Relaxed structures: Zr6CoCl15

One point defect at a time was put into Zr6CoCl15: Cl vacancy (site 1 of 2); Cu interstitial. The perfect cell has 44 atoms. Its lattice was held, and the atoms relaxed.

Zr6CoCl15 (Im-3m), relaxed in r2SCAN (VASP):
{"group": "Im-3m", "cell": {"a": 10.254}, "sites": [["Cl", "6b", 0, 0, 0.5], ["Cl", "24h", 0, 0.2478, 0.2478], ["Co", "2a", 0, 0, 0], ["Zr", "12e", 0, 0, 0.2393]]}

Zr6CoCl15 (Im-3m), relaxed in PBEsol (VASP):
{"group": "Im-3m", "cell": {"a": 10.161}, "sites": [["Cl", "6b", 0, 0, 0.5], ["Cl", "24h", 0, 0.2481, 0.2481], ["Co", "2a", 0, 0, 0], ["Zr", "12e", 0, 0, 0.2401]]}

A neutral Cl vacancy (site 1 of 2) in Zr6CoCl15 (Im-3m), 44-atom cell, spin-polarized, relaxed in r2SCAN (VASP):
{"group": "P4/mmm", "cell": {"a": 10.254, "c": 10.254}, "sites": [["Cl", "1c", 0.5, 0.5, 0], ["Cl", "2e", 0, 0.5, 0.5], ["Cl", "2f", 0, 0.5, 0], ["Cl", "4j", 0.2483, 0.2483, 0], ["Cl", "4k", 0.2513, 0.2513, 0.5], ["Cl", "8s", 0, 0.2455, 0.2503], ["Cl", "8t", 0.252, 0.5, 0.2524], ["Co", "1a", 0, 0, 0], ["Co", "1d", 0.5, 0.5, 0.5], ["Zr", "2g", 0, 0, 0.2297], ["Zr", "2h", 0.5, 0.5, 0.2606], ["Zr", "4l", 0, 0.2412, 0], ["Zr", "4o", 0.2607, 0.5, 0.5]]}

A neutral Cl vacancy (site 1 of 2) in Zr6CoCl15 (Im-3m), 44-atom cell, spin-polarized, relaxed in PBEsol (VASP):
{"group": "P4/mmm", "cell": {"a": 10.161, "c": 10.161}, "sites": [["Cl", "1c", 0.5, 0.5, 0], ["Cl", "2e", 0, 0.5, 0.5], ["Cl", "2f", 0, 0.5, 0], ["Cl", "4j", 0.2487, 0.2487, 0], ["Cl", "4k", 0.2509, 0.2509, 0.5], ["Cl", "8s", 0, 0.2456, 0.2503], ["Cl", "8t", 0.2515, 0.5, 0.2519], ["Co", "1a", 0, 0, 0], ["Co", "1d", 0.5, 0.5, 0.5], ["Zr", "2g", 0, 0, 0.2306], ["Zr", "2h", 0.5, 0.5, 0.2598], ["Zr", "4l", 0, 0.242, 0], ["Zr", "4o", 0.26, 0.5, 0.5]]}

A neutral Cu interstitial in Zr6CoCl15 (Im-3m), 44-atom cell, spin-polarized, relaxed in r2SCAN (VASP):
{"group": "R3m", "cell": {"a": 14.502, "c": 17.761}, "sites": [["Cl", "9b", 0.0008, 0.5004, 0.5014], ["Cl", "9b", 0.0831, 0.1662, 0.167], ["Cl", "9b", 0.0848, 0.1695, 0.6677], ["Cl", "9b", 0.1609, 0.0805, 0.8331], ["Cl", "9b", 0.1661, 0.083, 0.3352], ["Cl", "9b", 0.1674, 0.3349, 0.3345], ["Cl", "18c", 0.0009, 0.249, 0.5008], ["Cl", "18c", 0.0857, 0.4177, 0.6677], ["Co", "3a", 0, 0, 0.0021], ["Co", "3a", 0, 0, 0.501], ["Cu", "3a", 0, 0, 0.7223], ["Zr", "9b", 0.0796, 0.1593, 0.4203], ["Zr", "9b", 0.0803, 0.1605, 0.9237], ["Zr", "9b", 0.1593, 0.0797, 0.0821], ["Zr", "9b", 0.1613, 0.0807, 0.5781]]}

A neutral Cu interstitial in Zr6CoCl15 (Im-3m), 44-atom cell, spin-polarized, relaxed in PBEsol (VASP) (doubtful):
{"group": "R3m", "cell": {"a": 14.37, "c": 17.6}, "sites": [["Cl", "9b", 0.0006, 0.5003, 0.5014], ["Cl", "9b", 0.0831, 0.1663, 0.167], ["Cl", "9b", 0.086, 0.172, 0.6684], ["Cl", "9b", 0.1606, 0.0803, 0.8324], ["Cl", "9b", 0.166, 0.083, 0.3357], ["Cl", "9b", 0.1674, 0.3348, 0.3351], ["Cl", "18c", 0.0006, 0.2491, 0.5014], ["Cl", "18c", 0.0854, 0.4175, 0.6674], ["Co", "3a", 0, 0, 0.0019], ["Co", "3a", 0, 0, 0.5016], ["Cu", "3a", 0, 0, 0.7135], ["Zr", "9b", 0.0799, 0.1598, 0.4209], ["Zr", "9b", 0.0804, 0.1607, 0.9228], ["Zr", "9b", 0.1599, 0.0799, 0.082], ["Zr", "9b", 0.1618, 0.0809, 0.5795]]}
